Relaxed structures: VPtNi

Films of VPtNi with (100) faces were cut to different thicknesses. Each has the bulk's composition, and bare surfaces. Indices refer to the conventional cell of the ordered crystal (Imm2). The in-plane lattice was held at the bulk's, and all atoms relaxed.

VPtNi (Imm2), relaxed in PBEsol (VASP):
{"group": "Imm2", "cell": {"a": 2.653, "b": 3.613, "c": 7.916}, "sites": [["Ni", "2a", 0, 0, 0.6618], ["Pt", "2a", 0, 0, 0.3336], ["V", "2a", 0, 0, 0.0046]]}

The (100) surface of VPtNi (Imm2), 4.0 Å film, relaxed in PBEsol (VASP):
9
Lattice="3.6131 0 0 0 7.9163 0 0 0 15.653" pbc="T T F"
Pt 1.807 1.317 6.476
Ni 1.807 6.693 6.634
V 1.807 3.867 6.721
V 0 0 7.826
Ni 0 2.625 7.826
Pt 0 5.287 7.826
V 1.807 3.867 8.932
Ni 1.807 6.693 9.019
Pt 1.807 1.317 9.177

The (100) surface of VPtNi (Imm2), 5.3 Å film, relaxed in PBEsol (VASP):
12
Lattice="3.6131 0 0 0 7.9163 0 0 0 16.9794" pbc="T T F"
Pt 1.807 1.361 6.61
Ni 1.807 6.718 6.604
V 1.807 3.874 6.747
Pt 0 5.239 7.589
V 0 7.864 7.737
Ni 0 2.651 7.899
Ni 1.807 6.609 9.08
V 1.807 3.905 9.242
Pt 1.807 1.281 9.39
V 0 7.832 10.233
Ni 0 2.76 10.375
Pt 0 5.32 10.37

The (100) surface of VPtNi (Imm2), 6.6 Å film, relaxed in PBEsol (VASP):
15
Lattice="3.6131 0 0 0 7.9163 0 0 0 18.3059" pbc="T T F"
Pt 1.807 1.344 6.528
V 1.807 3.92 6.725
Ni 1.807 6.693 6.65
Pt 0 5.262 7.706
V 0 7.884 7.708
Ni 0 2.673 7.811
Pt 1.807 1.251 9.153
V 1.807 3.89 9.153
Ni 1.807 6.596 9.153
Ni 0 2.673 10.495
Pt 0 5.262 10.6
V 0 7.884 10.598
V 1.807 3.92 11.581
Ni 1.807 6.693 11.656
Pt 1.807 1.344 11.778
